Ba3SrTaNbS9 (P3m1)

Ba3SrTaNbS9 was modelled from Ba3SrNb2O9 (P-3m1) by replacing 50% of the Nb by Ta in an ordered pattern, then replacing O by S.

PBEsol: plane-wave DFT (VASP), gave the structure
HSE06@PBE: hybrid DFT (GPAW), at the PBEsol geometry
MACE-MPA-0: machine-learned potential, relaxed for itself

Computing times, on virtual CPUs of a shared server
Method | k-points | One run
PBEsol (VASP) | 4×4×3 | not given
r2SCAN+rVV10 (VASP) | 4×4×3 | not given
HSE06@PBE (GPAW) | 2×2×2 | 2.4 min on 6 CPUs
MACE-MPA-0 | n/a | under 1 s on 1 CPU
One run is the wall time to compute the 15-atom cell from scratch, at fixed geometry with those k-points, plus any analysis of its bands, orbitals and charges, which differs between methods.

A machine-learned potential finds that this structure, once disturbed, distorts and gains at least 37 meV per atom. The formation energy's elemental references include the S8 molecule.

{"space_group": "P3m1 (No. 156)", "abc_angstrom": [6.882, 6.882, 9.727], "angles": [90, 90, 120], "sites": [["S", "3d", 0.3333, 0.1666, 0.7104], ["S", "3d", 0.1657, 0.3314, 0.2895], ["S", "3d", 0.5002, 0.0004, 0.9997], ["Sr", "1a", 0, 0, 0.5022], ["Ta", "1c", 0.6667, 0.3333, 0.8342], ["Nb", "1b", 0.3333, 0.6667, 0.1708], ["Ba", "1a", 0, 0, 0.995], ["Ba", "1c", 0.6667, 0.3333, 0.2481], ["Ba", "1b", 0.3333, 0.6667, 0.7508]]}

Property | Method and value
Band gap (eV) | PBEsol gives 0.40, HSE06@PBE gives 1.48
Formation energy (eV/atom) | PBEsol gives −1.542, MACE-MPA-0 gives −1.500
Volume per atom (Å³) | PBEsol gives 26.60, MACE-MPA-0 gives 27.75
Harmonic-mean electron mass (m_e) | PBEsol gives 0.301

In PBEsol the gap is nearly direct; the valence edge is mainly S p; the conduction edge is mainly Nb d and Ta d.

At 0 K, MACE-MPA-0 finds it unstable, with imaginary vibration at the zone centre (down to 87i cm⁻¹).